Relaxed structures: ZrNi2In5

Films of ZrNi2In5 with (100) faces were cut to different thicknesses. Each has the bulk's composition, and bare surfaces. Indices refer to the conventional cell of the ordered crystal (I4/mmm). The in-plane lattice was held at the bulk's, and all atoms relaxed.

The (100) surface of ZrNi2In5 (I4/mmm), 4.3 Å film, relaxed in r2SCAN:
16
Lattice="15.8857 0 0 0 4.3385 0 0 0 15.1549" pbc="T T F"
In 2.602 0 6.131
In 13.284 0 6.131
In 0 2.169 6.07
In 5.732 0 6.565
In 10.153 0 6.565
Ni 4.221 2.169 6.747
Ni 11.664 2.169 6.747
Zr 7.943 2.169 7.167
Zr 0 0 7.988
Ni 3.722 0 8.408
Ni 12.164 0 8.408
In 2.21 2.169 8.59
In 13.675 2.169 8.59
In 5.341 2.169 9.024
In 10.545 2.169 9.024
In 7.943 0 9.084

The (100) surface of ZrNi2In5 (I4/mmm), 4.3 Å film, relaxed in PBEsol:
16
Lattice="15.7539 0 0 0 4.3099 0 0 0 15.1549" pbc="T T F"
In 2.573 0 6.133
In 13.181 0 6.133
In 0 2.155 6.065
In 5.702 0 6.571
In 10.052 0 6.571
Ni 4.182 2.155 6.75
Ni 11.572 2.155 6.75
Zr 7.877 2.155 7.175
Zr 0 0 7.98
Ni 3.695 0 8.405
Ni 12.059 0 8.405
In 2.175 2.155 8.584
In 13.579 2.155 8.584
In 5.304 2.155 9.022
In 10.45 2.155 9.022
In 7.877 0 9.089

The (100) surface of ZrNi2In5 (I4/mmm), 6.5 Å film, relaxed in r2SCAN:
24
Lattice="15.8857 0 0 0 4.3385 0 0 0 17.3097" pbc="T T F"
In 5.687 0 6.187
In 10.199 0 6.187
In 2.579 0 6.401
In 13.307 0 6.401
In 0 2.169 6.545
Zr 7.943 2.169 6.575
Ni 4.221 2.169 6.688
Ni 11.665 2.169 6.688
Zr 0 0 8.655
Ni 3.985 0 8.655
In 7.943 0 8.655
Ni 11.901 0 8.655
In 2.416 2.169 8.655
In 5.723 2.169 8.655
In 10.163 2.169 8.655
In 13.47 2.169 8.655
Ni 4.221 2.169 10.622
Ni 11.665 2.169 10.622
Zr 7.943 2.169 10.734
In 0 2.169 10.765
In 2.579 0 10.908
In 13.307 0 10.908
In 5.687 0 11.123
In 10.199 0 11.123

The (100) surface of ZrNi2In5 (I4/mmm), 6.5 Å film, relaxed in PBEsol:
24
Lattice="15.7539 0 0 0 4.3099 0 0 0 17.3097" pbc="T T F"
In 5.652 0 6.207
In 10.102 0 6.207
In 2.545 0 6.409
In 13.209 0 6.409
In 0 2.155 6.551
Zr 7.877 2.155 6.592
Ni 4.176 2.155 6.697
Ni 11.578 2.155 6.697
Zr 0 0 8.655
Ni 3.959 0 8.655
In 7.877 0 8.655
Ni 11.795 0 8.655
In 2.381 2.155 8.655
In 5.685 2.155 8.655
In 10.069 2.155 8.655
In 13.373 2.155 8.655
Ni 4.176 2.155 10.613
Ni 11.578 2.155 10.613
Zr 7.877 2.155 10.718
In 0 2.155 10.759
In 2.545 0 10.901
In 13.209 0 10.901
In 5.652 0 11.103
In 10.102 0 11.103

The (100) surface of ZrNi2In5 (I4/mmm), 8.6 Å film, relaxed in r2SCAN:
32
Lattice="15.8857 0 0 0 4.3385 0 0 0 19.4646" pbc="T T F"
In 0 2.169 6.189
In 2.627 0 6.265
In 5.746 0 6.302
In 10.14 0 6.302
In 13.259 0 6.265
Ni 4.311 2.169 6.676
Ni 11.574 2.169 6.676
Zr 7.943 2.169 6.787
Zr 0 0 8.477
In 2.371 2.169 8.456
In 13.515 2.169 8.456
Ni 3.9 0 8.653
Ni 11.985 0 8.653
In 7.943 0 8.848
In 5.626 2.169 8.796
In 10.26 2.169 8.796
In 0 2.169 10.617
In 2.317 0 10.668
In 13.569 0 10.668
Ni 4.042 2.169 10.811
Ni 11.843 2.169 10.811
In 5.572 0 11.009
In 10.313 0 11.009
Zr 7.943 2.169 10.988
Zr 0 0 12.678
Ni 3.631 0 12.789
Ni 12.254 0 12.789
In 2.197 2.169 13.163
In 5.316 2.169 13.199
In 10.569 2.169 13.199
In 13.688 2.169 13.163
In 7.943 0 13.276

The (100) surface of ZrNi2In5 (I4/mmm), 8.6 Å film, relaxed in PBEsol:
32
Lattice="15.7539 0 0 0 4.3099 0 0 0 19.4646" pbc="T T F"
In 0 2.155 6.23
In 2.591 0 6.284
In 5.708 0 6.329
In 10.046 0 6.329
In 13.163 0 6.284
Ni 4.263 2.155 6.689
Ni 11.491 2.155 6.689
Zr 7.877 2.155 6.806
Zr 0 0 8.496
In 2.34 2.155 8.474
In 13.414 2.155 8.474
Ni 3.875 0 8.655
Ni 11.878 0 8.655
In 7.877 0 8.845
In 5.588 2.155 8.8
In 10.166 2.155 8.8
In 0 2.155 10.62
In 2.289 0 10.665
In 13.465 0 10.665
Ni 4.001 2.155 10.81
Ni 11.752 2.155 10.81
In 5.537 0 10.99
In 10.217 0 10.99
Zr 7.877 2.155 10.969
Zr 0 0 12.659
Ni 3.614 0 12.775
Ni 12.14 0 12.775
In 2.169 2.155 13.136
In 13.584 2.155 13.136
In 7.877 0 13.235
In 5.286 2.155 13.181
In 10.468 2.155 13.181

The (100) surface of ZrNi2In5 (I4/mmm), 10.8 Å film, relaxed in r2SCAN:
40
Lattice="15.8857 0 0 0 4.3385 0 0 0 21.6194" pbc="T T F"
In 5.642 0 6.22
In 10.244 0 6.22
In 2.513 0 6.318
In 13.372 0 6.318
In 0 2.169 6.371
Ni 4.147 2.169 6.646
Zr 7.943 2.169 6.645
Ni 11.739 2.169 6.646
Zr 0 0 8.642
In 7.943 0 8.648
In 2.34 2.169 8.597
In 5.613 2.169 8.644
In 10.273 2.169 8.644
In 13.545 2.169 8.597
Ni 3.845 0 8.657
Ni 12.04 0 8.657
In 2.371 0 10.81
In 5.582 0 10.81
In 10.304 0 10.81
In 13.514 0 10.81
In 0 2.169 10.81
Ni 4.14 2.169 10.81
Zr 7.943 2.169 10.81
Ni 11.746 2.169 10.81
Zr 0 0 12.978
Ni 3.845 0 12.963
In 7.943 0 12.971
Ni 12.04 0 12.963
In 2.34 2.169 13.023
In 5.613 2.169 12.975
In 10.273 2.169 12.975
In 13.545 2.169 13.023
Ni 4.147 2.169 14.973
Zr 7.943 2.169 14.975
Ni 11.739 2.169 14.973
In 0 2.169 15.248
In 2.513 0 15.301
In 13.372 0 15.301
In 5.642 0 15.399
In 10.244 0 15.399

The (100) surface of ZrNi2In5 (I4/mmm), 10.8 Å film, relaxed in PBEsol:
40
Lattice="15.7539 0 0 0 4.3099 0 0 0 21.6194" pbc="T T F"
In 2.486 0 6.339
In 5.612 0 6.258
In 10.141 0 6.258
In 13.268 0 6.339
In 0 2.155 6.4
Ni 4.108 2.155 6.668
Zr 7.877 2.155 6.672
Ni 11.646 2.155 6.668
In 2.311 2.155 8.613
In 13.443 2.155 8.613
Zr 0 0 8.659
Ni 3.822 0 8.664
In 7.877 0 8.663
Ni 11.932 0 8.664
In 5.578 2.155 8.659
In 10.176 2.155 8.659
In 2.342 0 10.81
In 5.545 0 10.81
In 10.209 0 10.81
In 13.412 0 10.81
In 0 2.155 10.81
Ni 4.097 2.155 10.81
Zr 7.877 2.155 10.81
Ni 11.657 2.155 10.81
Zr 0 0 12.96
Ni 3.822 0 12.955
In 7.877 0 12.957
Ni 11.932 0 12.955
In 2.311 2.155 13.006
In 5.578 2.155 12.96
In 10.176 2.155 12.96
In 13.443 2.155 13.006
Zr 7.877 2.155 14.948
Ni 4.108 2.155 14.951
Ni 11.646 2.155 14.951
In 0 2.155 15.219
In 2.486 0 15.281
In 13.268 0 15.281
In 5.612 0 15.361
In 10.141 0 15.361
